Crystal record: Hg4MgSe2Te3 (R3m)

This crystal was built from Hg4ZnSe2Te3 (R3m; itself made from Hg4ZnTe5 by substitution) by replacing Zn by Mg.

We optimised the atoms and lattice with plane-wave r2SCAN in VASP, keeping the symmetry. For comparison we relaxed it with PBEsol (VASP), the machine-learned potential MACE-MPA-0 and GAM (VASP).

Computing times, on virtual CPUs of a shared Intel Xeon server
Method | k-points | One run
r2SCAN (VASP) | 7×7×7 | 4.8 min on 12 CPUs
PBEsol (VASP) | 7×7×7 | 3.2 min on 2 CPUs
GAM (VASP) | 7×7×7 | 3.5 min on 2 CPUs
HSE06 (VASP) | 4×4×4 | 19 min on 16 CPUs
MACE-MPA-0 | n/a | under 1 s on 1 CPU
One run is the wall time to compute the 10-atom cell from scratch, at fixed geometry with those k-points, plus any analysis of its bands, orbitals and charges, which differs between methods. Semilocal runs correct the energies, forces and stresses of HSE06 (VASP) for a coarse k-mesh, and a single run's time leaves them out.

GAM is a nonseparable gradient functional of the Minnesota family, made for molecules, including those with transition metals.

The crystal is trigonal (R3m). Its primitive cell in extended XYZ format, in Å:
10
Lattice="0 -3.913 -2.2592 0 3.913 -2.2592 18.393 1.3043 2.2592" pbc="T T T"
Mg 3.987 -1.304 -2.259
Se 8.092 0 0
Se 4.574 1.304 -2.259
Te 15.689 1.304 -2.259
Te 11.81 2.609 0
Te 1.171 -1.304 -2.259
Hg 0.126 0 0
Hg 14.644 2.609 0
Hg 10.779 0 0
Hg 7.297 1.304 -2.259

Mg has 3 Se at 2.67 and 1 Te at 2.82 Å.

Property | Method and value
Formation energy (eV/atom) | r2SCAN gives −0.411, PBEsol gives −0.329, MACE-MPA-0 gives −0.366, GAM gives −0.158
Volume per atom (Å³) | r2SCAN gives 32.52, PBEsol gives 31.80, MACE-MPA-0 gives 33.89, GAM gives 35.70
Bulk modulus (GPa) | MACE-MPA-0 gives 36

It has no band gap in r2SCAN. It has none in HSE06 either.

At 0 K, MACE-MPA-0 finds no imaginary vibration in a supercell of 40 atoms.